RbScSe2 (R-3m)

This crystal was derived from RbLaSe2 (R-3m) by replacing La by Sc.

How was it computed?
PBEsol: plane-wave DFT (VASP), gave the structure
G0W0@PBEsol: many-body GW (VASP), at the PBEsol geometry
PET-OMAD-S: machine-learned potential, relaxed for itself

Computing times, on virtual CPUs of a shared Intel Xeon server
Method | k-points | One run
PBEsol (VASP) | 7×7×7 | not given
r2SCAN (GPAW) | 7×7×7 | 3.5 min on 6 CPUs
r2SCANh (VASP) | 4×4×4 | not given
G0W0@PBEsol (VASP) | 3×3×3 | not given
PET-OMAD-S | n/a | under 1 s on 1 CPU
One run is the wall time to compute the 4-atom cell from scratch, at fixed geometry with those k-points, plus any analysis of its bands, orbitals and charges, which differs between methods.

The G0W0@PBEsol k-mesh misses a band edge, which was reached by a step of 0.31 eV along the PBEsol bands. The thermal expansion is from quasi-harmonic theory to first order, for the perfect crystal. Against 85 measured crystals, PBEsol's mean coefficient was typically 8% off in insulators and 12% in metals, mostly too low, and one time in ten a quarter off or more. The phonons were computed in supercells, with k-meshes of their own. The learned potential's expansion is only a rough guide: typically 10% off PBEsol's, and at times a third or more.

Where are the atoms?
The crystal is trigonal (R-3m). Its primitive cell in POSCAR format:
RbScSe2
1.0
-3.9757 0 0
1.9878 -3.4431 0
1.9878 1.1477 7.8005
Se Rb Sc
2 1 1
Direct
0.5414 0.7707 0.3121
0.4586 0.2293 0.6879
0 0 0
0 0.5 0.5

What does the calculation predict?
Method | Band gap (eV) | Formation energy (eV/atom) | Volume per atom (Å³) | Mean linear thermal expansion coefficient at 300 K (10⁻⁶/K)
PBEsol | 1.26 | −1.604 | 26.69 | 16.2
G0W0@PBEsol | 2.78 | n/a | n/a | n/a
PET-OMAD-S | n/a | n/a | 26.64 | 17.5

In PBEsol the gap is indirect; the valence edge is mainly Se p; the conduction edge is mainly Sc d. Local-orbital vdW-DF in the program SIESTA disagrees on the volume per atom, giving 29.31 Å³.

What is known of its stability?
At 0 K, PBEsol finds no imaginary vibration at the zone centre.